Relaxed structures: Sn4GeS5Se5

Sheets with different numbers of (001) layers were taken from layered Sn4GeS5Se5, stacked as in the bulk. Indices refer to the conventional cell of the ordered crystal (Cm). On the hexagonal axes of the simpler crystal in which Ge and Sn aren't told apart, (001) is of the type {0001}. Each sheet stands free in vacuum, and its atoms and in-plane lattice relaxed.

Sn4GeS5Se5 (Cm), relaxed in rVV10 (our DFT code):
{"group": "Cm", "cell": {"a": 32.813, "b": 3.796, "c": 5.933, "beta": 90.3}, "sites": [["Ge", "2a", 0.0332, 0.5, 0.9981], ["S", "2a", 0.0631, 0, 0.7568], ["S", "2a", 0.1646, 0.5, 0.7398], ["S", "2a", 0.2665, 0, 0.7406], ["S", "2a", 0.3679, 0.5, 0.7415], ["S", "2a", 0.4711, 0, 0.7479], ["Se", "2a", 0.003, 0, 0.2569], ["Se", "2a", 0.0965, 0.5, 0.2623], ["Se", "2a", 0.1988, 0, 0.2639], ["Se", "2a", 0.3002, 0.5, 0.265], ["Se", "2a", 0.402, 0, 0.266], ["Sn", "2a", 0.1309, 0, 0.9898], ["Sn", "2a", 0.2325, 0.5, 0.9887], ["Sn", "2a", 0.3342, 0, 0.9923], ["Sn", "2a", 0.4356, 0.5, 0.9904]]}

Sn4GeS5Se5 (Cm), relaxed in r2SCAN+D3(BJ) (our DFT code):
{"group": "Cm", "cell": {"a": 32.008, "b": 3.699, "c": 6.071, "beta": 90.23}, "sites": [["Ge", "2a", 0.0331, 0.5, 0.9982], ["S", "2a", 0.0627, 0, 0.7678], ["S", "2a", 0.1649, 0.5, 0.7494], ["S", "2a", 0.2666, 0, 0.7515], ["S", "2a", 0.3681, 0.5, 0.7531], ["S", "2a", 0.4712, 0, 0.7615], ["Se", "2a", 0.0031, 0, 0.246], ["Se", "2a", 0.0966, 0.5, 0.2482], ["Se", "2a", 0.1987, 0, 0.2519], ["Se", "2a", 0.3001, 0.5, 0.2535], ["Se", "2a", 0.4017, 0, 0.2559], ["Sn", "2a", 0.1311, 0, 0.9882], ["Sn", "2a", 0.2325, 0.5, 0.989], ["Sn", "2a", 0.3342, 0, 0.9925], ["Sn", "2a", 0.4356, 0.5, 0.9931]]}

Sn4GeS5Se5 (Cm), relaxed in r2SCAN+rVV10 (our DFT code):
{"group": "Cm", "cell": {"a": 32.023, "b": 3.701, "c": 6.081, "beta": 90.23}, "sites": [["Ge", "2a", 0.0331, 0.5, 0.9982], ["S", "2a", 0.0627, 0, 0.7678], ["S", "2a", 0.1649, 0.5, 0.7494], ["S", "2a", 0.2666, 0, 0.7515], ["S", "2a", 0.368, 0.5, 0.753], ["S", "2a", 0.4712, 0, 0.7614], ["Se", "2a", 0.0031, 0, 0.246], ["Se", "2a", 0.0966, 0.5, 0.2483], ["Se", "2a", 0.1987, 0, 0.252], ["Se", "2a", 0.3001, 0.5, 0.2535], ["Se", "2a", 0.4017, 0, 0.2559], ["Sn", "2a", 0.1311, 0, 0.9884], ["Sn", "2a", 0.2325, 0.5, 0.9891], ["Sn", "2a", 0.3341, 0, 0.9926], ["Sn", "2a", 0.4355, 0.5, 0.993]]}

A sheet of Sn4GeS5Se5 (Cm), 1 layer, relaxed in HSE06+D3 (VASP):
15
Lattice="16.0437 0.0018 0 -0.4234 3.6599 0 0 0 16.1222" pbc="T T F"
Se 12.694 1.469 6.491
Se 9.269 2.927 6.544
Se 0.113 0.013 6.568
Se 6.274 0.726 6.583
Se 2.853 2.185 6.617
Sn 10.581 1.224 8.117
Ge 0.837 1.951 8.091
Sn 13.578 3.425 8.068
Sn 4.151 0.48 8.204
Sn 7.152 2.682 8.168
S 1.967 0.228 9.488
S 14.917 1.726 9.472
S 11.465 3.181 9.544
S 8.46 0.979 9.588
S 5.028 2.436 9.63

A sheet of Sn4GeS5Se5 (Cm), 1 layer, relaxed in rVV10 (our DFT code):
15
Lattice="16.3944 -0.0053 0 -0.4343 3.754 0 0 0 16.1222" pbc="T T F"
Se 0.109 0.013 6.518
Se 6.415 0.742 6.534
Se 12.972 1.501 6.45
Se 9.473 2.998 6.5
Se 2.924 2.24 6.565
Sn 10.81 1.251 8.122
Ge 0.853 2.001 8.089
Sn 13.872 3.507 8.076
Sn 4.241 0.491 8.204
Sn 7.307 2.747 8.168
S 2.017 0.233 9.536
S 15.238 1.763 9.52
S 8.642 1 9.631
S 11.711 3.257 9.591
S 5.136 2.496 9.67

A sheet of Sn4GeS5Se5 (Cm), 1 layer, relaxed in r2SCAN+D3(BJ) (our DFT code):
15
Lattice="16.0868 -0.0022 0 -0.4255 3.6776 0 0 0 16.1222" pbc="T T F"
Se 12.73 1.473 6.488
Se 9.296 2.939 6.536
Se 0.109 0.013 6.559
Se 6.295 0.728 6.57
Se 2.865 2.195 6.601
Sn 10.609 1.227 8.12
Ge 0.838 1.96 8.087
Sn 13.612 3.438 8.076
Sn 4.164 0.482 8.196
Sn 7.171 2.693 8.165
S 1.976 0.229 9.497
S 14.954 1.73 9.487
S 8.48 0.981 9.598
S 5.04 2.446 9.635
S 11.492 3.193 9.559

A sheet of Sn4GeS5Se5 (Cm), 1 layer, relaxed in r2SCAN+rVV10 (our DFT code):
15
Lattice="16.0747 -0.0024 0 -0.4252 3.6752 0 0 0 16.1222" pbc="T T F"
Se 12.72 1.472 6.486
Se 9.288 2.937 6.535
Se 0.109 0.013 6.559
Se 6.29 0.728 6.57
Se 2.864 2.194 6.602
Sn 10.6 1.226 8.118
Ge 0.838 1.959 8.088
Sn 13.601 3.436 8.075
Sn 4.161 0.481 8.197
Sn 7.166 2.691 8.165
S 1.974 0.228 9.499
S 14.941 1.729 9.487
S 8.475 0.981 9.598
S 5.037 2.445 9.637
S 11.482 3.191 9.558

A sheet of Sn4GeS5Se5 (Cm), 2 layers, relaxed in HSE06+D3 (VASP):
30
Lattice="16.0455 0.0023 0 -0.4234 3.6593 0 0 0 22.0553" pbc="T T F"
Se 12.707 1.47 6.346
Se 0.113 0.013 6.426
Se 6.277 0.726 6.416
Se 9.277 2.927 6.38
Se 2.851 2.184 6.457
Ge 0.84 1.951 7.944
Sn 13.583 3.426 7.932
Sn 4.155 0.481 8.038
Sn 10.585 1.225 7.957
Sn 7.156 2.682 8
S 1.978 0.229 9.334
S 14.925 1.727 9.332
S 8.46 0.979 9.42
S 11.461 3.18 9.389
S 5.032 2.436 9.462
Se 12.727 1.472 12.594
Se 9.303 2.93 12.64
Se 0.132 0.015 12.662
Se 6.309 0.73 12.668
Se 2.874 2.187 12.69
Sn 10.61 1.228 14.214
Ge 0.862 1.954 14.176
Sn 13.608 3.429 14.172
Sn 4.178 0.483 14.273
Sn 7.179 2.685 14.257
S 1.999 0.231 15.568
S 14.95 1.73 15.571
S 11.492 3.184 15.643
S 8.485 0.982 15.68
S 5.048 2.438 15.706

A sheet of Sn4GeS5Se5 (Cm), 2 layers, relaxed in rVV10 (our DFT code):
30
Lattice="16.4526 -0.0049 0 -0.4358 3.7665 0 0 0 22.0553" pbc="T T F"
Se 6.435 0.745 6.513
Se 13.037 1.508 6.479
Se 9.513 3.009 6.486
Se 0.102 0.012 6.556
Se 2.919 2.246 6.556
Sn 10.848 1.255 8.111
Ge 0.86 2.008 8.112
Sn 7.333 2.757 8.14
Sn 13.92 3.519 8.119
Sn 4.256 0.492 8.176
S 2.05 0.237 9.545
S 8.665 1.003 9.608
S 15.292 1.769 9.565
S 5.154 2.505 9.644
S 11.732 3.266 9.597
Se 13.06 1.511 12.41
Se 9.546 3.013 12.447
Se 0.12 0.014 12.461
Se 6.484 0.75 12.46
Se 2.95 2.25 12.46
Ge 0.885 2.011 14.011
Sn 13.956 3.523 14.04
Sn 4.286 0.496 14.093
Sn 10.879 1.259 14.069
Sn 7.362 2.76 14.103
S 2.068 0.239 15.443
S 15.335 1.774 15.471
S 11.78 3.271 15.537
S 8.698 1.006 15.566
S 5.169 2.507 15.569

A sheet of Sn4GeS5Se5 (Cm), 2 layers, relaxed in r2SCAN+D3(BJ) (our DFT code):
30
Lattice="16.0949 -0.002 0 -0.4257 3.679 0 0 0 22.0553" pbc="T T F"
Se 12.753 1.476 6.432
Se 0.107 0.012 6.506
Se 6.3 0.729 6.478
Se 2.862 2.195 6.521
Se 9.31 2.941 6.451
Sn 10.617 1.228 8.038
Ge 0.845 1.962 8.025
Sn 13.623 3.44 8.031
Sn 4.17 0.482 8.105
Sn 7.179 2.695 8.07
S 1.995 0.231 9.426
S 14.97 1.732 9.439
S 8.483 0.981 9.505
S 5.047 2.448 9.542
S 11.488 3.193 9.487
Se 12.767 1.477 12.516
Se 0.122 0.014 12.573
Se 6.335 0.733 12.571
Se 2.882 2.198 12.583
Se 9.334 2.944 12.556
Sn 10.64 1.231 14.141
Ge 0.863 1.964 14.088
Sn 13.647 3.443 14.106
Sn 4.19 0.485 14.172
Sn 7.199 2.697 14.174
S 2.011 0.233 15.489
S 14.995 1.735 15.509
S 8.505 0.984 15.61
S 5.056 2.449 15.621
S 11.522 3.197 15.582

A sheet of Sn4GeS5Se5 (Cm), 2 layers, relaxed in r2SCAN+rVV10 (our DFT code):
30
Lattice="16.0915 -0.0022 0 -0.4256 3.6786 0 0 0 22.0553" pbc="T T F"
Se 12.747 1.475 6.427
Se 9.305 2.941 6.445
Se 0.104 0.012 6.502
Se 6.296 0.728 6.472
Se 2.858 2.195 6.515
Sn 10.612 1.228 8.034
Ge 0.842 1.961 8.021
Sn 13.616 3.439 8.027
Sn 4.166 0.482 8.1
Sn 7.174 2.694 8.065
S 1.992 0.23 9.425
S 14.963 1.731 9.438
S 8.478 0.981 9.503
S 5.044 2.447 9.539
S 11.482 3.192 9.486
Se 12.768 1.477 12.519
Se 0.124 0.014 12.577
Se 6.336 0.733 12.571
Se 2.884 2.198 12.585
Se 9.335 2.944 12.557
Sn 10.64 1.231 14.144
Ge 0.865 1.964 14.093
Sn 13.647 3.443 14.111
Sn 4.193 0.485 14.176
Sn 7.201 2.697 14.175
S 2.014 0.233 15.495
S 14.994 1.735 15.515
S 8.506 0.984 15.613
S 5.06 2.449 15.625
S 11.521 3.197 15.587
